Computed properties of Pb3ZnTe4 (C2/m)

This crystal was derived from Pb3CdTe4 (C2/m; itself made from PbTe by substitution) by replacing Cd by Zn.

How was it computed?
Our DFT code relaxed the cell in r2SCAN, with our DFT code's soft PAW datasets, plane waves to 500 eV, Gaussian smearing of 0.02 eV. That geometry also served for the hybrid HSE06 (our DFT code). A copy was also relaxed with PBEsol (our DFT code).

Computing times, on virtual CPUs of a shared AMD EPYC server
Method | k-points | One run
r2SCAN (our DFT code) | 6×6×3 | 68 s on 1 CPU
r2SCAN (GPAW) | 6×6×3 | not given
PBEsol (our DFT code) | 6×6×3 | 44 s on 1 CPU
MGGAC (VASP) | 6×6×3 | not given
HSE06 (our DFT code) | 3×3×2 | 51 s on 1 CPU
One run is the wall time to compute the 8-atom cell from scratch, at fixed geometry with those k-points, plus any analysis of its bands, orbitals and charges, which differs between methods.

A machine-learned potential finds that this structure, once disturbed, distorts and gains at least 24 meV per atom. Spin-orbit coupling is left out of the properties listed below, though the crystal holds Pb and Te.

Where are the atoms?
{"space_group": "C2/m (No. 12)", "abc_angstrom": [14.874, 4.465, 7.808], "angles": [90, 100.53, 90], "sites": [["Zn", "2a", 0, 0, 0], ["Te", "4i", 0.3899, 0, 0.1054], ["Te", "4i", 0.1201, 0, 0.3459], ["Pb", "4i", 0.2433, 0, 0.7517], ["Pb", "2d", 0, 0.5, 0.5]]}

Zn has 6 Te at 2.95 to 2.97 Å.

What is known of its stability?
At 0 K, PBEsol finds no imaginary vibration at the zone centre.

What does the calculation predict?
Band gap (eV): r2SCAN gives 0.21, HSE06 gives 0.39, PBEsol gives 0.00
Formation energy (eV/atom): r2SCAN gives −0.402, PBEsol gives −0.285
Volume per atom (Å³): r2SCAN gives 31.86, PBEsol gives 30.43
Bulk modulus (GPa): PBEsol gives 47
Shear modulus (GPa): PBEsol gives 16
Debye temperature from elasticity (K): PBEsol gives 150

The tight-binding model GFN1-xTB disagrees on the bulk modulus, giving 72 GPa.